Relaxed structures: InAlN2

Biaxial strain was applied to InAlN2 in the (0001) plane. Positive strain is tensile. Indices refer to the conventional cell of the ordered crystal (R-3m). The atoms and the rest of the lattice relaxed, so that the only stress is the imposed one.

InAlN2 (R-3m), relaxed in PBE (CP2K):
{"group": "R-3m", "cell": {"a": 3.11, "c": 15.477}, "sites": [["Al", "3a", 0, 0, 0], ["In", "3b", 0, 0, 0.5], ["N", "6c", 0, 0, 0.2619]]}

InAlN2 (R-3m), -1% biaxial strain in the (0001) plane, relaxed in PBEsol (Quantum ESPRESSO):
{"group": "R-3m", "cell": {"a": 3.045, "c": 15.34}, "sites": [["Al", "3a", 0, 0, 0], ["In", "3b", 0, 0, 0.5], ["N", "6c", 0, 0, 0.2613]]}

InAlN2 (R-3m), -1% biaxial strain in the (0001) plane, relaxed in PBE (CP2K):
{"group": "R-3m", "cell": {"a": 3.079, "c": 15.532}, "sites": [["Al", "3a", 0, 0, 0], ["In", "3b", 0, 0, 0.5], ["N", "6c", 0, 0, 0.262]]}

InAlN2 (R-3m), +1% biaxial strain in the (0001) plane, relaxed in PBEsol (Quantum ESPRESSO):
{"group": "R-3m", "cell": {"a": 3.106, "c": 15.218}, "sites": [["Al", "3a", 0, 0, 0], ["In", "3b", 0, 0, 0.5], ["N", "6c", 0, 0, 0.2611]]}

InAlN2 (R-3m), +1% biaxial strain in the (0001) plane, relaxed in PBE (CP2K):
{"group": "R-3m", "cell": {"a": 3.141, "c": 15.423}, "sites": [["Al", "3a", 0, 0, 0], ["In", "3b", 0, 0, 0.5], ["N", "6c", 0, 0, 0.2617]]}

InAlN2 (R-3m), +2% biaxial strain in the (0001) plane, relaxed in PBEsol (Quantum ESPRESSO):
{"group": "R-3m", "cell": {"a": 3.137, "c": 15.158}, "sites": [["Al", "3a", 0, 0, 0], ["In", "3b", 0, 0, 0.5], ["N", "6c", 0, 0, 0.261]]}

InAlN2 (R-3m), +2% biaxial strain in the (0001) plane, relaxed in PBE (CP2K):
{"group": "R-3m", "cell": {"a": 3.172, "c": 15.37}, "sites": [["Al", "3a", 0, 0, 0], ["In", "3b", 0, 0, 0.5], ["N", "6c", 0, 0, 0.2616]]}

InAlN2 (R-3m), +2% biaxial strain in the (0001) plane, other dimensions held, relaxed in PBEsol (Quantum ESPRESSO):
{"group": "R-3m", "cell": {"a": 3.137, "c": 15.278}, "sites": [["Al", "3a", 0, 0, 0], ["In", "3b", 0, 0, 0.5], ["N", "6c", 0, 0, 0.261]]}

InAlN2 (R-3m), +2% biaxial strain in the (0001) plane, other dimensions held, relaxed in PBE (CP2K):
{"group": "R-3m", "cell": {"a": 3.172, "c": 15.477}, "sites": [["Al", "3a", 0, 0, 0], ["In", "3b", 0, 0, 0.5], ["N", "6c", 0, 0, 0.2616]]}
